Relaxed structures: NbN

In NbN, every Nb atom was replaced by Sc, Ti or In. Each began in the structure of NbN, and the atoms and the lattice relaxed within its symmetry.

ScN (Fm-3m), held on the lattice of NbN, relaxed in PBEsol (VASP):
{"group": "Fm-3m", "cell": {"a": 4.378}, "sites": [["N", "4a", 0, 0, 0], ["Sc", "4b", 0, 0, 0.5]]}
